Relaxed structures from a DFT study of Ge (Fd-3m) with As on 0.781% of the Ge sites (3.4×10²⁰ cm⁻³); periodic array of neutral dopants, at the undoped r2SCAN lattice

They can include metastable forms, forms that only their symmetry keeps from distorting, and reference structures, such as a clean host or a free molecule. Many lattices were held, and may come from another functional.

A doped cell (1 As and 127 Ge atoms), relaxed in r2SCAN on the undoped crystal's lattice:
128
Lattice="0 11.353 11.353 11.353 0 11.353 11.353 11.353 0" pbc="T T T"
Ge 0.716 0.727 0.716
Ge 3.551 3.551 0.713
Ge 6.382 6.382 0.713
Ge 9.207 9.218 0.716
Ge 3.548 0.713 3.548
Ge 6.382 3.551 3.544
Ge 3.548 6.386 3.548
Ge 9.221 6.386 3.548
Ge 0.713 3.551 3.551
Ge 6.382 9.221 3.551
Ge 12.062 9.225 3.55
Ge 9.224 12.063 3.553
Ge 4.966 4.968 4.966
Ge 7.806 7.806 4.968
Ge 10.644 10.643 4.969
Ge 13.481 13.481 4.968
Ge 6.38 0.727 6.38
Ge 3.544 3.551 6.382
Ge 9.207 3.554 6.38
Ge 0.713 6.382 6.382
Ge 6.382 6.39 6.382
Ge 12.062 6.388 6.387
Ge 3.551 9.221 6.382
Ge 9.224 9.225 6.387
Ge 14.899 9.225 6.387
Ge 6.387 12.062 6.387
Ge 12.062 12.063 6.387
Ge 9.225 14.9 6.387
Ge 7.805 4.977 7.805
Ge 4.968 7.806 7.806
Ge 10.644 7.807 7.805
Ge 7.806 10.644 7.806
Ge 13.479 10.643 7.805
Ge 10.643 13.481 7.806
Ge 16.309 13.482 7.805
Ge 13.481 16.319 7.806
As 9.224 0.71 9.224
Ge 6.38 3.554 9.207
Ge 12.069 3.554 9.242
Ge 3.548 6.386 9.221
Ge 9.224 6.391 9.224
Ge 14.901 6.386 9.227
Ge 0.716 9.218 9.207
Ge 6.387 9.225 9.224
Ge 12.062 9.225 9.225
Ge 17.733 9.218 9.242
Ge 3.553 12.063 9.224
Ge 9.224 12.063 9.224
Ge 14.896 12.063 9.224
Ge 6.387 14.9 9.225
Ge 12.062 14.9 9.224
Ge 9.224 17.734 9.224
Ge 10.644 4.977 10.644
Ge 7.805 7.807 10.644
Ge 13.481 7.806 10.642
Ge 4.969 10.643 10.644
Ge 10.643 10.644 10.643
Ge 16.309 10.643 10.644
Ge 7.806 13.481 10.643
Ge 13.479 13.482 10.644
Ge 10.644 16.318 10.644
Ge 16.32 16.32 10.649
Ge 13.482 19.158 10.649
Ge 19.132 13.508 10.67
Ge 9.242 3.554 12.069
Ge 6.387 6.388 12.062
Ge 12.066 6.39 12.066
Ge 3.55 9.225 12.062
Ge 9.225 9.225 12.062
Ge 14.897 9.221 12.066
Ge 17.733 12.045 12.069
Ge 6.387 12.063 12.062
Ge 12.062 12.062 12.062
Ge 9.224 14.9 12.062
Ge 14.899 14.9 12.062
Ge 12.062 17.737 12.062
Ge 13.482 4.968 13.482
Ge 10.642 7.806 13.481
Ge 16.319 7.804 13.482
Ge 7.805 10.643 13.479
Ge 13.481 10.644 13.481
Ge 19.158 10.643 13.492
Ge 4.968 13.481 13.481
Ge 10.644 13.482 13.479
Ge 16.32 13.488 13.482
Ge 21.997 13.482 13.492
Ge 7.806 16.319 13.481
Ge 13.483 16.321 13.483
Ge 19.152 16.32 13.482
Ge 10.649 19.158 13.482
Ge 16.319 19.157 13.483
Ge 13.482 21.99 13.482
Ge 9.227 6.386 14.901
Ge 6.387 9.225 14.899
Ge 12.066 9.221 14.897
Ge 9.224 12.063 14.896
Ge 14.901 12.059 14.901
Ge 12.062 14.9 14.899
Ge 17.74 14.9 14.903
Ge 14.901 17.739 14.901
Ge 13.482 7.804 16.319
Ge 10.644 10.643 16.309
Ge 16.321 10.644 16.321
Ge 7.805 13.482 16.309
Ge 13.482 13.488 16.32
Ge 19.158 13.482 16.322
Ge 10.649 16.32 16.32
Ge 16.319 16.321 16.319
Ge 21.995 16.319 16.321
Ge 13.483 19.157 16.319
Ge 19.152 19.158 16.32
Ge 16.32 21.99 16.32
Ge 9.242 9.218 17.733
Ge 12.069 12.045 17.733
Ge 14.903 14.9 17.74
Ge 17.74 17.737 17.74
Ge 10.67 13.508 19.132
Ge 19.132 21.97 19.132
Ge 13.492 10.643 19.158
Ge 16.322 13.482 19.158
Ge 13.482 16.32 19.152
Ge 19.158 16.318 19.158
Ge 21.997 19.148 19.158
Ge 16.32 19.158 19.152
Ge 13.492 13.482 21.997
Ge 16.321 16.319 21.995
Ge 19.158 19.148 21.997
Ge 22.023 21.97 22.023
